Relaxed structures: C20H28Br2O4

In C20H28Br2O4, every Br atom was replaced by F, Cl or I. Each began in the structure of C20H28Br2O4, and the atoms and the lattice relaxed within its symmetry.

C20H28Br2O4 (P21/c), relaxed in r2SCAN+D3(BJ):
{"group": "P2_1/c", "cell": {"a": 7.061, "b": 13.901, "c": 11.156, "beta": 110.64}, "sites": [["Br", "4e", 0.4697, 0.5223, 0.6923], ["C", "4e", 0.0518, 0.0279, 0.1292], ["C", "4e", 0.0734, 0.6542, 0.1382], ["C", "4e", 0.1048, 0.0568, 0.2675], ["C", "4e", 0.1363, 0.6391, 0.0231], ["C", "4e", 0.1451, 0.5385, 0.4565], ["C", "4e", 0.1478, 0.1892, 0.3939], ["C", "4e", 0.1741, 0.2032, 0.8918], ["C", "4e", 0.1948, 0.5108, 0.5832], ["C", "4e", 0.2278, 0.717, 0.2368], ["C", "4e", 0.2926, 0.1473, 0.5187], ["H", "4e", 0.0414, 0.5861, 0.9571], ["H", "4e", 0.0903, 0.1727, 0.7982], ["H", "4e", 0.1222, 0.1696, 0.963], ["H", "4e", 0.126, 0.7072, 0.9726], ["H", "4e", 0.184, 0.7294, 0.3198], ["H", "4e", 0.2112, 0.004, 0.329], ["H", "4e", 0.2439, 0.7135, 0.6959], ["H", "4e", 0.2594, 0.5661, 0.4219], ["H", "4e", 0.2701, 0.1811, 0.6008], ["H", "4e", 0.2731, 0.0699, 0.5252], ["H", "4e", 0.2934, 0.6151, 0.055], ["H", "4e", 0.3337, 0.1856, 0.9159], ["H", "4e", 0.3747, 0.6814, 0.2681], ["H", "4e", 0.4479, 0.1613, 0.5253], ["O", "4e", 0.0672, 0.5606, 0.1952], ["O", "4e", 0.1914, 0.1494, 0.2865]]}

C20H28F2O4 (P21/c), relaxed in rVV10 (doubtful):
{"group": "P2_1/c", "cell": {"a": 6.461, "b": 13.425, "c": 11.33, "beta": 114.1}, "sites": [["C", "4e", 0.0513, 0.6534, 0.1368], ["C", "4e", 0.0605, 0.0211, 0.1327], ["C", "4e", 0.131, 0.0421, 0.2754], ["C", "4e", 0.1379, 0.645, 0.0309], ["C", "4e", 0.1625, 0.5358, 0.4578], ["C", "4e", 0.2057, 0.1789, 0.4114], ["C", "4e", 0.2068, 0.7224, 0.2438], ["C", "4e", 0.2175, 0.5147, 0.5872], ["C", "4e", 0.2619, 0.2109, 0.9136], ["C", "4e", 0.3485, 0.1302, 0.542], ["F", "4e", 0.4378, 0.5283, 0.6741], ["H", "4e", 0.0448, 0.589, 0.9582], ["H", "4e", 0.1203, 0.7177, 0.983], ["H", "4e", 0.1471, 0.7316, 0.3209], ["H", "4e", 0.1727, 0.1755, 0.8191], ["H", "4e", 0.2169, 0.1721, 0.9852], ["H", "4e", 0.2173, 0.7036, 0.7049], ["H", "4e", 0.2357, 0.5202, 0.8332], ["H", "4e", 0.2918, 0.5601, 0.4258], ["H", "4e", 0.3124, 0.0505, 0.5432], ["H", "4e", 0.3165, 0.1655, 0.6203], ["H", "4e", 0.3187, 0.6258, 0.0747], ["H", "4e", 0.3783, 0.6907, 0.2849], ["H", "4e", 0.4448, 0.2015, 0.9418], ["H", "4e", 0.4714, 0.6397, 0.9366], ["O", "4e", 0.0591, 0.5532, 0.1917], ["O", "4e", 0.2574, 0.1332, 0.3086]]}

C20H28F2O4 (P21/c), relaxed in r2SCAN+D3(BJ):
{"group": "P2_1/c", "cell": {"a": 6.491, "b": 13.468, "c": 11.321, "beta": 114.45}, "sites": [["C", "4e", 0.052, 0.6525, 0.14], ["C", "4e", 0.059, 0.0217, 0.1318], ["C", "4e", 0.1288, 0.0438, 0.2739], ["C", "4e", 0.136, 0.644, 0.0342], ["C", "4e", 0.162, 0.5357, 0.4595], ["C", "4e", 0.202, 0.1786, 0.4076], ["C", "4e", 0.2076, 0.7208, 0.2464], ["C", "4e", 0.2158, 0.5142, 0.5883], ["C", "4e", 0.2556, 0.212, 0.9104], ["C", "4e", 0.3461, 0.1304, 0.5374], ["F", "4e", 0.4317, 0.5273, 0.6755], ["H", "4e", 0.0429, 0.5885, 0.9619], ["H", "4e", 0.1187, 0.7159, 0.9865], ["H", "4e", 0.149, 0.73, 0.323], ["H", "4e", 0.1669, 0.1771, 0.816], ["H", "4e", 0.2091, 0.174, 0.9809], ["H", "4e", 0.2182, 0.7061, 0.7076], ["H", "4e", 0.2344, 0.5173, 0.8324], ["H", "4e", 0.2906, 0.5605, 0.4288], ["H", "4e", 0.311, 0.0514, 0.5386], ["H", "4e", 0.3151, 0.6246, 0.0779], ["H", "4e", 0.3161, 0.1654, 0.6156], ["H", "4e", 0.3773, 0.689, 0.2877], ["H", "4e", 0.4369, 0.2021, 0.9396], ["H", "4e", 0.4759, 0.6401, 0.942], ["O", "4e", 0.0585, 0.5542, 0.1943], ["O", "4e", 0.2505, 0.1341, 0.3053]]}

C20H28F2O4 (P21/c), relaxed in HSE06+D3(BJ):
{"group": "P2_1/c", "cell": {"a": 6.576, "b": 13.644, "c": 11.302, "beta": 114.15}, "sites": [["C", "4e", 0.0486, 0.6517, 0.1402], ["C", "4e", 0.0603, 0.0228, 0.1315], ["C", "4e", 0.1291, 0.0457, 0.2732], ["C", "4e", 0.1299, 0.6429, 0.0336], ["C", "4e", 0.1576, 0.5353, 0.4585], ["C", "4e", 0.2008, 0.1781, 0.4057], ["C", "4e", 0.2026, 0.7194, 0.2453], ["C", "4e", 0.2134, 0.513, 0.587], ["C", "4e", 0.2519, 0.2139, 0.908], ["C", "4e", 0.3436, 0.1312, 0.5353], ["F", "4e", 0.4251, 0.5255, 0.6719], ["H", "4e", 0.0375, 0.5882, 0.9616], ["H", "4e", 0.1134, 0.7136, 0.9855], ["H", "4e", 0.1468, 0.7288, 0.3229], ["H", "4e", 0.1631, 0.1796, 0.814], ["H", "4e", 0.2073, 0.1765, 0.9793], ["H", "4e", 0.2124, 0.7087, 0.7059], ["H", "4e", 0.2335, 0.5143, 0.8316], ["H", "4e", 0.2835, 0.5602, 0.427], ["H", "4e", 0.3059, 0.6233, 0.0761], ["H", "4e", 0.3102, 0.0532, 0.5373], ["H", "4e", 0.3144, 0.1658, 0.6138], ["H", "4e", 0.3698, 0.6881, 0.2855], ["H", "4e", 0.4299, 0.2036, 0.9358], ["H", "4e", 0.4813, 0.6411, 0.945], ["O", "4e", 0.0542, 0.5559, 0.1946], ["O", "4e", 0.2475, 0.1343, 0.3041]]}

C20H28Cl2O4 (P21/c), relaxed in rVV10 (doubtful):
{"group": "P2_1/c", "cell": {"a": 6.77, "b": 13.79, "c": 11.21, "beta": 111.96}, "sites": [["C", "4e", 0.057, 0.0265, 0.1309], ["C", "4e", 0.0716, 0.6539, 0.1368], ["C", "4e", 0.117, 0.0534, 0.2711], ["C", "4e", 0.141, 0.6393, 0.0234], ["C", "4e", 0.1515, 0.539, 0.457], ["C", "4e", 0.1633, 0.1888, 0.3999], ["C", "4e", 0.1928, 0.2022, 0.8963], ["C", "4e", 0.2067, 0.5127, 0.5854], ["C", "4e", 0.2353, 0.7165, 0.2397], ["C", "4e", 0.3145, 0.147, 0.5282], ["Cl", "4e", 0.4733, 0.525, 0.6891], ["H", "4e", 0.0408, 0.5864, 0.9541], ["H", "4e", 0.1019, 0.1717, 0.8012], ["H", "4e", 0.1331, 0.709, 0.974], ["H", "4e", 0.1418, 0.1669, 0.9678], ["H", "4e", 0.1889, 0.728, 0.3224], ["H", "4e", 0.2287, 0.5014, 0.8325], ["H", "4e", 0.2531, 0.7123, 0.7007], ["H", "4e", 0.2719, 0.5664, 0.4231], ["H", "4e", 0.2855, 0.1803, 0.6091], ["H", "4e", 0.2971, 0.0682, 0.5342], ["H", "4e", 0.307, 0.6143, 0.059], ["H", "4e", 0.3616, 0.185, 0.9202], ["H", "4e", 0.391, 0.6804, 0.2725], ["H", "4e", 0.4794, 0.163, 0.5399], ["O", "4e", 0.0642, 0.5574, 0.1922], ["O", "4e", 0.213, 0.1473, 0.2936]]}

C20H28Cl2O4 (P21/c), relaxed in r2SCAN+D3(BJ):
{"group": "P2_1/c", "cell": {"a": 6.834, "b": 13.798, "c": 11.212, "beta": 112.21}, "sites": [["C", "4e", 0.0558, 0.0266, 0.1302], ["C", "4e", 0.0704, 0.6529, 0.1401], ["C", "4e", 0.1145, 0.054, 0.2697], ["C", "4e", 0.139, 0.6387, 0.0277], ["C", "4e", 0.1503, 0.5377, 0.4575], ["C", "4e", 0.1614, 0.1873, 0.3971], ["C", "4e", 0.1909, 0.2044, 0.8953], ["C", "4e", 0.2044, 0.5114, 0.5854], ["C", "4e", 0.2303, 0.716, 0.2422], ["C", "4e", 0.3099, 0.1448, 0.5245], ["Cl", "4e", 0.4662, 0.5233, 0.689], ["H", "4e", 0.0408, 0.5859, 0.9588], ["H", "4e", 0.1023, 0.1735, 0.8009], ["H", "4e", 0.1304, 0.7078, 0.9786], ["H", "4e", 0.1396, 0.1701, 0.9661], ["H", "4e", 0.1836, 0.7275, 0.3238], ["H", "4e", 0.2245, 0.5005, 0.8311], ["H", "4e", 0.2473, 0.7137, 0.7029], ["H", "4e", 0.2693, 0.5644, 0.4241], ["H", "4e", 0.2828, 0.1781, 0.6051], ["H", "4e", 0.2903, 0.0668, 0.5298], ["H", "4e", 0.3029, 0.6143, 0.0636], ["H", "4e", 0.3576, 0.1875, 0.9207], ["H", "4e", 0.3841, 0.6804, 0.276], ["H", "4e", 0.4727, 0.1597, 0.5363], ["O", "4e", 0.0635, 0.5582, 0.1952], ["O", "4e", 0.2083, 0.1467, 0.2918]]}

C20H28Cl2O4 (P21/c), relaxed in HSE06+D3(BJ):
{"group": "P2_1/c", "cell": {"a": 6.877, "b": 13.912, "c": 11.184, "beta": 111.64}, "sites": [["C", "4e", 0.0551, 0.0271, 0.1295], ["C", "4e", 0.0685, 0.6525, 0.1406], ["C", "4e", 0.1127, 0.055, 0.2685], ["C", "4e", 0.1357, 0.6388, 0.0275], ["C", "4e", 0.1482, 0.5377, 0.4571], ["C", "4e", 0.1601, 0.1867, 0.3945], ["C", "4e", 0.1891, 0.2061, 0.8918], ["C", "4e", 0.2021, 0.511, 0.5844], ["C", "4e", 0.2267, 0.7151, 0.2413], ["C", "4e", 0.3073, 0.1455, 0.5214], ["Cl", "4e", 0.4597, 0.5237, 0.6862], ["H", "4e", 0.0384, 0.5866, 0.959], ["H", "4e", 0.1011, 0.1757, 0.7977], ["H", "4e", 0.1274, 0.7073, 0.9784], ["H", "4e", 0.1387, 0.1717, 0.963], ["H", "4e", 0.1812, 0.7269, 0.3235], ["H", "4e", 0.2213, 0.001, 0.3292], ["H", "4e", 0.2434, 0.7152, 0.7016], ["H", "4e", 0.266, 0.5646, 0.4233], ["H", "4e", 0.2802, 0.1786, 0.6022], ["H", "4e", 0.2891, 0.0681, 0.5277], ["H", "4e", 0.2977, 0.6144, 0.062], ["H", "4e", 0.3538, 0.1891, 0.9157], ["H", "4e", 0.3789, 0.6798, 0.2741], ["H", "4e", 0.4682, 0.1605, 0.532], ["O", "4e", 0.0622, 0.5596, 0.1957], ["O", "4e", 0.2059, 0.1459, 0.29]]}

C20H28I2O4 (P21/c), relaxed in rVV10 (doubtful):
{"group": "P2_1/c", "cell": {"a": 7.232, "b": 14.43, "c": 10.777, "beta": 106.45}, "sites": [["C", "4e", 0.0425, 0.0312, 0.1295], ["C", "4e", 0.0849, 0.0654, 0.2672], ["C", "4e", 0.0867, 0.657, 0.1205], ["C", "4e", 0.121, 0.1958, 0.3931], ["C", "4e", 0.1288, 0.6366, 0.9921], ["C", "4e", 0.1365, 0.1994, 0.8857], ["C", "4e", 0.1424, 0.5423, 0.4557], ["C", "4e", 0.184, 0.5113, 0.5831], ["C", "4e", 0.2477, 0.7165, 0.2067], ["C", "4e", 0.2735, 0.1591, 0.5128], ["H", "4e", 0.0286, 0.5852, 0.935], ["H", "4e", 0.0431, 0.1717, 0.7948], ["H", "4e", 0.0972, 0.1671, 0.9669], ["H", "4e", 0.117, 0.7007, 0.9354], ["H", "4e", 0.1924, 0.0191, 0.3313], ["H", "4e", 0.2213, 0.7312, 0.3001], ["H", "4e", 0.2532, 0.5741, 0.4193], ["H", "4e", 0.2571, 0.1917, 0.6012], ["H", "4e", 0.261, 0.7172, 0.6599], ["H", "4e", 0.2655, 0.0837, 0.5236], ["H", "4e", 0.2767, 0.6102, 0.0102], ["H", "4e", 0.286, 0.1799, 0.8928], ["H", "4e", 0.3859, 0.6798, 0.225], ["H", "4e", 0.4175, 0.1765, 0.5047], ["I", "4e", 0.4737, 0.5237, 0.701], ["O", "4e", 0.0834, 0.5675, 0.1872], ["O", "4e", 0.1567, 0.1577, 0.2756]]}

C20H28I2O4 (P21/c), relaxed in r2SCAN+D3(BJ):
{"group": "P2_1/c", "cell": {"a": 7.368, "b": 14.398, "c": 10.77, "beta": 106.58}, "sites": [["C", "4e", 0.0412, 0.031, 0.1289], ["C", "4e", 0.0823, 0.0655, 0.266], ["C", "4e", 0.0831, 0.656, 0.1229], ["C", "4e", 0.1195, 0.1943, 0.3904], ["C", "4e", 0.1228, 0.6359, 0.995], ["C", "4e", 0.1344, 0.2013, 0.8842], ["C", "4e", 0.1402, 0.5403, 0.4553], ["C", "4e", 0.1806, 0.5097, 0.5824], ["C", "4e", 0.2395, 0.7161, 0.2078], ["C", "4e", 0.2683, 0.1574, 0.5094], ["H", "4e", 0.0261, 0.584, 0.9389], ["H", "4e", 0.0443, 0.1736, 0.7935], ["H", "4e", 0.0941, 0.1697, 0.9644], ["H", "4e", 0.1081, 0.6997, 0.9383], ["H", "4e", 0.187, 0.0191, 0.3298], ["H", "4e", 0.2141, 0.7308, 0.3006], ["H", "4e", 0.2489, 0.5707, 0.4187], ["H", "4e", 0.2508, 0.7182, 0.6602], ["H", "4e", 0.2535, 0.1902, 0.5973], ["H", "4e", 0.2589, 0.0824, 0.5204], ["H", "4e", 0.2677, 0.6108, 0.0124], ["H", "4e", 0.2804, 0.1816, 0.893], ["H", "4e", 0.3745, 0.6799, 0.226], ["H", "4e", 0.4086, 0.174, 0.5008], ["I", "4e", 0.4622, 0.5216, 0.6995], ["O", "4e", 0.081, 0.5681, 0.1898], ["O", "4e", 0.1527, 0.1567, 0.2742]]}

C20H28I2O4 (P21/c), relaxed in HSE06+D3(BJ):
{"group": "P2_1/c", "cell": {"a": 7.311, "b": 14.454, "c": 10.762, "beta": 106.46}, "sites": [["C", "4e", 0.0418, 0.0317, 0.1284], ["C", "4e", 0.0831, 0.6561, 0.1252], ["C", "4e", 0.0833, 0.0662, 0.2653], ["C", "4e", 0.1206, 0.1942, 0.3883], ["C", "4e", 0.1246, 0.6367, 0.9977], ["C", "4e", 0.1355, 0.202, 0.8811], ["C", "4e", 0.1402, 0.5409, 0.4557], ["C", "4e", 0.1816, 0.5096, 0.5823], ["C", "4e", 0.2402, 0.7157, 0.2103], ["C", "4e", 0.2692, 0.1585, 0.508], ["H", "4e", 0.0271, 0.5856, 0.9406], ["H", "4e", 0.0441, 0.1747, 0.7905], ["H", "4e", 0.0959, 0.1699, 0.9614], ["H", "4e", 0.1119, 0.7004, 0.9417], ["H", "4e", 0.1879, 0.0196, 0.3286], ["H", "4e", 0.2142, 0.7305, 0.3031], ["H", "4e", 0.2498, 0.5716, 0.4195], ["H", "4e", 0.2522, 0.1914, 0.5953], ["H", "4e", 0.2528, 0.7189, 0.6632], ["H", "4e", 0.2613, 0.0839, 0.5196], ["H", "4e", 0.2701, 0.6112, 0.0155], ["H", "4e", 0.2823, 0.1825, 0.8889], ["H", "4e", 0.376, 0.6795, 0.2289], ["H", "4e", 0.4107, 0.1756, 0.5003], ["I", "4e", 0.4628, 0.5224, 0.6985], ["O", "4e", 0.08, 0.5692, 0.1907], ["O", "4e", 0.1552, 0.1561, 0.274]]}
